Crystal record: Sn2V2SSe7 (P3m1)

This crystal was modelled from Ti2Mo2SSe7 (P3m1; itself made from MoSe2 by substitution) by replacing Mo by V, then replacing Ti by Sn.

VASP relaxed the cell in r2SCAN+D3(BJ), with PBE PAW potentials (S, V_sv, Se, Sn_d), a 500 eV cutoff, Gaussian smearing of 0.1 eV. That geometry also served for SOGGA (VASP). A copy was also relaxed with rev-vdW-DF2 (VASP).

Computing times, on virtual CPUs of a shared Intel Xeon server
Method | k-points | One run
r2SCAN+D3(BJ) (VASP) | 12×12×2 | not given
r2SCAN+D3(BJ) (GPAW) | 12×12×2 | 14 min on 8 CPUs
rev-vdW-DF2 (VASP) | 12×12×2 | not given
SOGGA (VASP) | 12×12×2 | not given
HSE06+D3(BJ) (VASP) | 7×7×1 | not given
PBEsol+DMFT (w2dynamics) | 10×10×2 | not given
One run is the wall time to compute the 12-atom cell from scratch, at fixed geometry with those k-points, plus any analysis of its bands, orbitals and charges, which differs between methods. DMFT's k-points and times are for primitive cells, which can have fewer atoms, and one run covers its bands and all the iterations of its loop.

r2SCAN+D3(BJ) tends to overstate a metal's moments. The formation energy's elemental references include the S8 molecule. SOGGA is a GGA for solids, which keeps the gradient expansion to second order. The density of states is a broadened average over interpolated bands, and can be 20% or more from the value at the Fermi level itself. The spins were started parallel, and another order may lie lower.

Property | r2SCAN+D3(BJ) | rev-vdW-DF2 | SOGGA
Formation energy (eV/atom) | −0.433 | −0.347 | n/a
Spin moment per atom (μB) | 0.21 | 0.06 | 0.04
Volume per atom (Å³) | 22.31 | 21.85 | n/a
Density of states within 0.4 eV of E_F (states/eV per atom) | 0.39 | 0.61 | 0.58

It has no band gap in r2SCAN+D3(BJ), and the states at the Fermi level are mainly V d and Se p. Dynamical mean-field theory (PBEsol+DMFT in w2dynamics; U = 4.9 eV and J = 0.64 eV on V d; a static U of 3 eV on S p and 3 eV on Se p) describes the paramagnet at 600 K. Such results depend on U and J, and some true Mott insulators stay metals. The paramagnet is a metal whose quasiparticles are damped, so its mass enhancement is rough. It has a mass enhancement of 1.6 and unscreened d moments of up to 0.8 μB.

data_Sn2V2SSe7
_symmetry_space_group_name_H-M 'P3m1'
_symmetry_Int_Tables_number 156
_cell_length_a 3.59
_cell_length_b 3.59
_cell_length_c 23.984
_cell_angle_alpha 90
_cell_angle_beta 90
_cell_angle_gamma 120
loop_
_atom_site_label
_atom_site_fract_x
_atom_site_fract_y
_atom_site_fract_z
S1 0.3333 0.6667 0.6833
Sn1 0.3333 0.6667 0.3785
Sn2 0.3333 0.6667 0.8706
Se1 0 0 0.4511
Se2 0.3333 0.6667 0.1873
Se3 0 0 0.3063
Se4 0.3333 0.6667 0.0623
Se5 0 0 0.943
Se6 0 0 0.7983
Se7 0.3333 0.6667 0.5652
V1 0 0 0.1248
V2 0 0 0.6292